Relaxed structures: WSiC2

The amount of Ga in WSiC2 was varied, by putting it in place of one Si atom in cells of 28 and 16 atoms. In each cell the atoms and the lattice relaxed.

Ga substituting for Si in WSiC2 (R3m), 14.3% Ga, relaxed in r2SCAN (VASP):
{"group": "R3", "cell": {"a": 8.3, "c": 16.644}, "sites": [["C", "3a", 0, 0, 0.293], ["C", "3a", 0, 0, 0.7865], ["C", "9b", 0.0431, 0.2353, 0.9601], ["C", "9b", 0.0519, 0.253, 0.4411], ["C", "9b", 0.1283, 0.7175, 0.2896], ["C", "9b", 0.1374, 0.7067, 0.7778], ["Ga", "3a", 0, 0, 0.6512], ["Si", "9b", 0.0457, 0.237, 0.3251], ["Si", "9b", 0.1411, 0.7098, 0.6601], ["W", "3a", 0, 0, 0.163], ["W", "9b", 0.0555, 0.2435, 0.8317], ["W", "9b", 0.1591, 0.7109, 0.1665]]}

Ga substituting for Si in WSiC2 (R3m), 14.3% Ga, relaxed in PBE (VASP):
{"group": "R3", "cell": {"a": 8.318, "c": 16.769}, "sites": [["C", "3a", 0, 0, 0.4218], ["C", "3a", 0, 0, 0.9272], ["C", "9b", 0.0411, 0.804, 0.6036], ["C", "9b", 0.0509, 0.7955, 0.0917], ["C", "9b", 0.1345, 0.4151, 0.9398], ["C", "9b", 0.1411, 0.4312, 0.4209], ["Ga", "3a", 0, 0, 0.0617], ["Si", "9b", 0.0435, 0.8079, 0.7211], ["Si", "9b", 0.1424, 0.4301, 0.0559], ["W", "3a", 0, 0, 0.5508], ["W", "9b", 0.0461, 0.8229, 0.2148], ["W", "9b", 0.1436, 0.4229, 0.5484]]}

Ga substituting for Si in WSiC2 (R3m), 25% Ga, relaxed in r2SCAN (VASP):
{"group": "R3m", "cell": {"a": 6.299, "c": 16.664}, "sites": [["C", "3a", 0, 0, 0.0031], ["C", "3a", 0, 0, 0.508], ["C", "9b", 0.0086, 0.5043, 0.9899], ["C", "9b", 0.1744, 0.3488, 0.8373], ["Ga", "3a", 0, 0, 0.8723], ["Si", "9b", 0.0021, 0.5011, 0.8722], ["W", "3a", 0, 0, 0.3799], ["W", "9b", 0.0107, 0.5054, 0.3795]]}

Ga substituting for Si in WSiC2 (R3m), 25% Ga, relaxed in PBE (VASP):
{"group": "R3m", "cell": {"a": 6.32, "c": 16.771}, "sites": [["C", "3a", 0, 0, 0.4921], ["C", "3a", 0, 0, 0.9958], ["C", "9b", 0.0157, 0.5079, 0.4964], ["C", "9b", 0.1714, 0.3427, 0.3436], ["Ga", "3a", 0, 0, 0.1279], ["Si", "9b", 0.1676, 0.3353, 0.4611], ["W", "3a", 0, 0, 0.6198], ["W", "9b", 0.1727, 0.3455, 0.9536]]}
